Relaxed structures: HfTi2TaSi8

One point defect at a time was put into HfTi2TaSi8: Si vacancy (site 2 of 8); Ti-on-Si antisite (site 6 of 8); Hf-on-Ti antisite (site 2 of 2). The perfect cell has 24 atoms. Its lattice was held, and the atoms relaxed.

A neutral Si vacancy (site 2 of 8) in HfTi2TaSi8 (Pm), 24-atom cell, relaxed in r2SCAN (VASP):
23
Lattice="0 -7.191 0 -7.1754 -3.5955 -0.0319 1.801 -3.5955 -6.9048" pbc="T T T"
Ti -3.977 -12.531 -6.586
Ti -3.977 -9.042 -6.586
Si -2.029 -10.787 -6.039
Si -2.072 -7.191 -6.031
Si 0.823 -9.199 -5.344
Si 0.823 -5.183 -5.344
Si -5.169 -10.787 -5.101
Si -2.437 -8.975 -4.35
Si -2.437 -5.407 -4.35
Ti -0.49 -7.191 -3.868
Ti -0.534 -3.596 -3.799
Hf -4.913 -9.03 -3.109
Hf -4.913 -5.352 -3.109
Si -2.91 -7.191 -2.649
Si -2.879 -3.596 -2.603
Si -0.349 -5.396 -1.947
Si -0.349 -1.795 -1.947
Si -6.014 -7.191 -1.539
Si -6.011 -10.787 -1.427
Si -3.388 -8.992 -0.844
Si -3.388 -5.39 -0.844
Ta -1.444 -7.191 -0.412
Ta -1.425 -3.596 -0.332

A neutral Si vacancy (site 2 of 8) in HfTi2TaSi8 (Pm), 24-atom cell, relaxed in PBEsol (GPAW):
23
Lattice="0 -7.1875 0 -7.0902 -3.5937 -0.0101 1.8006 -3.5937 -6.9061" pbc="T T T"
Ti -3.925 -12.536 -6.568
Ti -3.925 -9.026 -6.568
Si -1.993 -10.781 -6.03
Si -2.034 -7.187 -6.02
Si 0.796 -9.179 -5.345
Si 0.796 -5.196 -5.345
Si -5.042 -10.781 -5.071
Si -2.391 -8.971 -4.342
Si -2.391 -5.404 -4.342
Ti -0.455 -7.187 -3.866
Ti -0.509 -3.594 -3.795
Hf -4.854 -9.014 -3.098
Hf -4.854 -5.361 -3.098
Si -2.86 -7.187 -2.64
Si -2.837 -3.594 -2.593
Si -0.36 -5.393 -1.957
Si -0.36 -1.794 -1.957
Si -5.908 -7.187 -1.501
Si -5.904 -10.781 -1.407
Si -3.349 -8.988 -0.831
Si -3.349 -5.387 -0.831
Ta -1.413 -7.187 -0.404
Ta -1.395 -3.594 -0.32

A neutral Ti-on-Si antisite (site 6 of 8) in HfTi2TaSi8 (Pm), 24-atom cell, relaxed in r2SCAN (VASP):
24
Lattice="0 -7.191 0 -7.1754 -3.5955 -0.0319 1.801 -3.5955 -6.9048" pbc="T T T"
Ti -4.016 -12.759 -6.499
Ti -4.016 -8.814 -6.499
Si -2.076 -10.787 -6.028
Si -2.011 -7.191 -6.03
Si 0.512 -8.973 -5.4
Si 0.512 -5.409 -5.4
Si -5.04 -10.787 -5.254
Si -5.186 -7.191 -5.024
Si -2.42 -8.967 -4.33
Si -2.42 -5.415 -4.33
Ti -0.507 -7.191 -3.788
Ti -0.525 -3.596 -3.841
Hf -4.918 -9.096 -3.229
Hf -4.918 -5.286 -3.229
Si -2.957 -7.191 -2.615
Si -2.863 -3.596 -2.635
Si -0.17 -5.279 -1.883
Si -0.17 -1.912 -1.883
Si -6.086 -10.787 -1.537
Ti -5.452 -7.191 -1.267
Si -3.428 -9.009 -0.879
Si -3.428 -5.373 -0.879
Ta -1.46 -7.191 -0.39
Ta -1.449 -3.596 -0.39

A neutral Ti-on-Si antisite (site 6 of 8) in HfTi2TaSi8 (Pm), 24-atom cell, relaxed in PBEsol (GPAW):
24
Lattice="0 -7.1875 0 -7.0902 -3.5937 -0.0101 1.8006 -3.5937 -6.9061" pbc="T T T"
Ti -3.957 -12.748 -6.49
Ti -3.957 -8.814 -6.49
Si -2.04 -10.781 -6.018
Si -1.975 -7.187 -6.018
Si 0.5 -8.968 -5.399
Si 0.5 -5.407 -5.399
Si -4.929 -10.781 -5.228
Si -5.075 -7.187 -5.003
Si -2.375 -8.963 -4.321
Si -2.375 -5.412 -4.321
Ti -0.484 -7.187 -3.774
Ti -0.497 -3.594 -3.835
Hf -4.861 -9.087 -3.213
Hf -4.861 -5.288 -3.213
Si -2.915 -7.187 -2.607
Si -2.817 -3.594 -2.626
Si -0.186 -5.283 -1.892
Si -0.186 -1.905 -1.892
Si -5.972 -10.781 -1.507
Ti -5.388 -7.187 -1.251
Si -3.389 -9.008 -0.867
Si -3.389 -5.367 -0.867
Ta -1.427 -7.187 -0.386
Ta -1.417 -3.594 -0.382

A neutral Hf-on-Ti antisite (site 2 of 2) in HfTi2TaSi8 (Pm), 24-atom cell, relaxed in r2SCAN (VASP):
24
Lattice="0 -7.191 0 -7.1754 -3.5955 -0.0319 1.801 -3.5955 -6.9048" pbc="T T T"
Ti -3.94 -12.579 -6.56
Ti -3.94 -8.994 -6.56
Si -2.029 -10.787 -6.051
Si -2.059 -7.191 -6.065
Si 0.602 -9.018 -5.402
Si 0.602 -5.364 -5.402
Si -5.044 -10.787 -5.103
Si -5.023 -7.191 -5.086
Si -2.439 -9.009 -4.348
Si -2.439 -5.373 -4.348
Hf -0.483 -7.191 -3.816
Ti -0.507 -3.596 -3.825
Hf -4.897 -8.993 -3.127
Hf -4.897 -5.389 -3.127
Si -2.919 -7.191 -2.606
Si -2.883 -3.596 -2.616
Si -0.307 -5.363 -1.894
Si -0.307 -1.828 -1.894
Si -5.985 -10.787 -1.469
Si -5.96 -7.191 -1.475
Si -3.378 -8.989 -0.86
Si -3.378 -5.393 -0.86
Ta -1.437 -7.191 -0.384
Ta -1.446 -3.596 -0.362

A neutral Hf-on-Ti antisite (site 2 of 2) in HfTi2TaSi8 (Pm), 24-atom cell, relaxed in PBEsol (GPAW):
24
Lattice="0 -7.1875 0 -7.0902 -3.5937 -0.0101 1.8006 -3.5937 -6.9061" pbc="T T T"
Ti -3.888 -12.572 -6.549
Ti -3.888 -8.991 -6.549
Si -2.024 -7.187 -6.056
Si -1.989 -10.781 -6.043
Si 0.588 -9.017 -5.402
Si 0.588 -5.358 -5.402
Si -4.939 -10.781 -5.077
Si -4.914 -7.187 -5.061
Si -2.397 -9.008 -4.34
Si -2.397 -5.367 -4.34
Hf -0.457 -7.187 -3.811
Ti -0.482 -3.594 -3.82
Hf -4.841 -8.988 -3.114
Hf -4.841 -5.387 -3.114
Si -2.876 -7.187 -2.596
Si -2.839 -3.594 -2.604
Si -0.322 -5.357 -1.903
Si -0.322 -1.83 -1.903
Si -5.882 -10.781 -1.442
Si -5.856 -7.187 -1.447
Si -3.34 -8.985 -0.848
Si -3.34 -5.39 -0.848
Ta -1.403 -7.187 -0.377
Ta -1.414 -3.594 -0.349
